Relaxed structures: BNbO4

Films of BNbO4 with (110) faces were cut to different thicknesses. Each has the bulk's composition, and bare surfaces. The in-plane lattice was held at the bulk's, and all atoms relaxed.

The (110) surface of BNbO4 (I41/amd), 4.4 Å film, relaxed in PBEsol (VASP):
12
Lattice="5.1812 -0.0001 0 -2.2866 4.6494 0 0 0 16.771" pbc="T T F"
O 0.349 1.64 6.392
O 2.546 3.01 6.392
B 1.447 2.325 7.107
Nb 0 0 7.371
O 1.741 1.072 7.977
O 1.154 3.578 7.977
O 4.331 1.072 8.793
O -1.437 3.578 8.793
Nb 2.591 0 9.4
B -1.143 2.325 9.664
O 2.939 1.64 10.379
O -0.045 3.01 10.379

The (110) surface of BNbO4 (I41/amd), 6.6 Å film, relaxed in PBEsol (VASP):
18
Lattice="5.1812 -0.0001 0 -2.2866 4.6494 0 0 0 18.9701" pbc="T T F"
O 0.358 1.625 6.4
O 2.537 3.024 6.4
B 1.447 2.325 7.151
Nb 0 0 7.371
O 1.732 1.093 8.019
O 1.162 3.556 8.019
O 4.214 1.092 8.709
O -1.319 3.557 8.709
Nb 2.591 0 9.485
B -1.143 2.325 9.485
O 2.855 1.939 10.261
O 0.04 2.711 10.261
O 1.231 0.288 10.951
O 1.664 4.362 10.951
Nb 1.447 2.325 11.599
B 0 0 11.82
O 0.147 1.287 12.57
O 2.748 3.363 12.57

The (110) surface of BNbO4 (I41/amd), 8.8 Å film, relaxed in PBEsol (VASP):
24
Lattice="5.1812 -0.0001 0 -2.2866 4.6494 0 0 0 21.1693" pbc="T T F"
O 0.355 1.625 6.401
O 2.54 3.024 6.401
B 1.447 2.325 7.146
Nb 0 0 7.373
O 1.737 1.091 8.011
O 1.157 3.559 8.011
O 4.217 1.089 8.72
O -1.322 3.561 8.72
Nb 2.591 0 9.477
B -1.143 2.325 9.513
O 2.871 1.919 10.288
O 0.024 2.73 10.288
O 1.167 0.406 10.882
O 1.728 4.244 10.882
B 0 0 11.656
Nb 1.447 2.325 11.693
O -0.179 1.236 12.449
O 3.074 3.413 12.449
O 2.301 1.234 13.158
O 0.594 3.415 13.158
Nb -1.143 2.325 13.796
B 2.591 0 14.023
O 3.683 0.7 14.768
O -0.789 3.95 14.768
